Relaxed structures: ZrNi2Si2

In ZrNi2Si2, one Ni atom in 10 was replaced by Li or As. All runs used one cell of 25 atoms, in which the atoms and the lattice relaxed.

Li substituting for Ni in ZrNi2Si2 (I4/mmm), 1 in 10, relaxed in r2SCAN:
{"group": "I-4", "cell": {"a": 8.366, "c": 9.736}, "sites": [["Li", "2c", 0, 0.5, 0.25], ["Ni", "2d", 0, 0.5, 0.75], ["Ni", "8g", 0.0992, 0.2024, 0.2522], ["Ni", "8g", 0.101, 0.1985, 0.7486], ["Si", "4e", 0, 0, 0.3803], ["Si", "8g", 0.1004, 0.7022, 0.8766], ["Si", "8g", 0.1011, 0.7042, 0.1154], ["Zr", "2a", 0, 0, 0], ["Zr", "8g", 0.0993, 0.6986, 0.5021]]}

Li substituting for Ni in ZrNi2Si2 (I4/mmm), 1 in 10, relaxed in PBEsol:
{"group": "I-4", "cell": {"a": 8.318, "c": 9.725}, "sites": [["Li", "2c", 0, 0.5, 0.25], ["Ni", "2d", 0, 0.5, 0.75], ["Ni", "8g", 0.0992, 0.2024, 0.2521], ["Ni", "8g", 0.1011, 0.1986, 0.7487], ["Si", "4e", 0, 0, 0.3807], ["Si", "8g", 0.1003, 0.7022, 0.8774], ["Si", "8g", 0.1007, 0.7035, 0.1154], ["Zr", "2a", 0, 0, 0], ["Zr", "8g", 0.0995, 0.6988, 0.5021]]}

Li substituting for Ni in ZrNi2Si2 (I4/mmm), 1 in 10, relaxed in r2SCAN+rVV10:
{"group": "I-4", "cell": {"a": 8.345, "c": 9.721}, "sites": [["Li", "2c", 0, 0.5, 0.25], ["Ni", "2d", 0, 0.5, 0.75], ["Ni", "8g", 0.0992, 0.2024, 0.2522], ["Ni", "8g", 0.101, 0.1986, 0.7486], ["Si", "4e", 0, 0, 0.3804], ["Si", "8g", 0.1004, 0.7022, 0.8768], ["Si", "8g", 0.101, 0.7039, 0.1155], ["Zr", "2a", 0, 0, 0], ["Zr", "8g", 0.0993, 0.6987, 0.5021]]}

Li substituting for Ni in ZrNi2Si2 (I4/mmm), 1 in 10, relaxed in HSE06:
{"group": "I-4", "cell": {"a": 8.369, "c": 9.677}, "sites": [["Li", "2c", 0, 0.5, 0.25], ["Ni", "2d", 0, 0.5, 0.75], ["Ni", "8g", 0.0989, 0.2038, 0.2525], ["Ni", "8g", 0.1007, 0.1983, 0.7487], ["Si", "4e", 0, 0, 0.3795], ["Si", "8g", 0.1007, 0.7024, 0.8752], ["Si", "8g", 0.1013, 0.7047, 0.1151], ["Zr", "2a", 0, 0, 0], ["Zr", "8g", 0.0993, 0.6987, 0.5025]]}

As substituting for Ni in ZrNi2Si2 (I4/mmm), 1 in 10, relaxed in r2SCAN:
{"group": "I-4", "cell": {"a": 8.394, "c": 9.797}, "sites": [["As", "2c", 0, 0.5, 0.25], ["Ni", "2d", 0, 0.5, 0.75], ["Ni", "8g", 0.0972, 0.2053, 0.2522], ["Ni", "8g", 0.1002, 0.1987, 0.7471], ["Si", "4e", 0, 0, 0.3803], ["Si", "8g", 0.1001, 0.7014, 0.874], ["Si", "8g", 0.1084, 0.7165, 0.1099], ["Zr", "2a", 0, 0, 0], ["Zr", "8g", 0.0973, 0.6979, 0.5011]]}

As substituting for Ni in ZrNi2Si2 (I4/mmm), 1 in 10, relaxed in PBEsol:
{"group": "I-4", "cell": {"a": 8.348, "c": 9.793}, "sites": [["As", "2c", 0, 0.5, 0.25], ["Ni", "2d", 0, 0.5, 0.75], ["Ni", "8g", 0.0972, 0.2055, 0.2524], ["Ni", "8g", 0.1005, 0.1985, 0.7466], ["Si", "4e", 0, 0, 0.3809], ["Si", "8g", 0.0998, 0.7016, 0.8742], ["Si", "8g", 0.1085, 0.7167, 0.1092], ["Zr", "2a", 0, 0, 0], ["Zr", "8g", 0.0973, 0.6976, 0.5007]]}

As substituting for Ni in ZrNi2Si2 (I4/mmm), 1 in 10, relaxed in r2SCAN+rVV10:
{"group": "I-4", "cell": {"a": 8.371, "c": 9.782}, "sites": [["As", "2c", 0, 0.5, 0.25], ["Ni", "2d", 0, 0.5, 0.75], ["Ni", "8g", 0.0972, 0.2054, 0.2522], ["Ni", "8g", 0.1003, 0.1987, 0.7471], ["Si", "4e", 0, 0, 0.3804], ["Si", "8g", 0.1001, 0.7014, 0.8741], ["Si", "8g", 0.1084, 0.7164, 0.1098], ["Zr", "2a", 0, 0, 0], ["Zr", "8g", 0.0973, 0.6978, 0.501]]}

As substituting for Ni in ZrNi2Si2 (I4/mmm), 1 in 10, relaxed in HSE06:
{"group": "I-4", "cell": {"a": 8.393, "c": 9.736}, "sites": [["As", "2c", 0, 0.5, 0.25], ["Ni", "2d", 0, 0.5, 0.75], ["Ni", "8g", 0.0962, 0.2077, 0.2521], ["Ni", "8g", 0.0995, 0.1986, 0.7475], ["Si", "4e", 0, 0, 0.3793], ["Si", "8g", 0.1007, 0.7012, 0.8727], ["Si", "8g", 0.1091, 0.7173, 0.1099], ["Zr", "2a", 0, 0, 0], ["Zr", "8g", 0.0972, 0.6977, 0.5012]]}
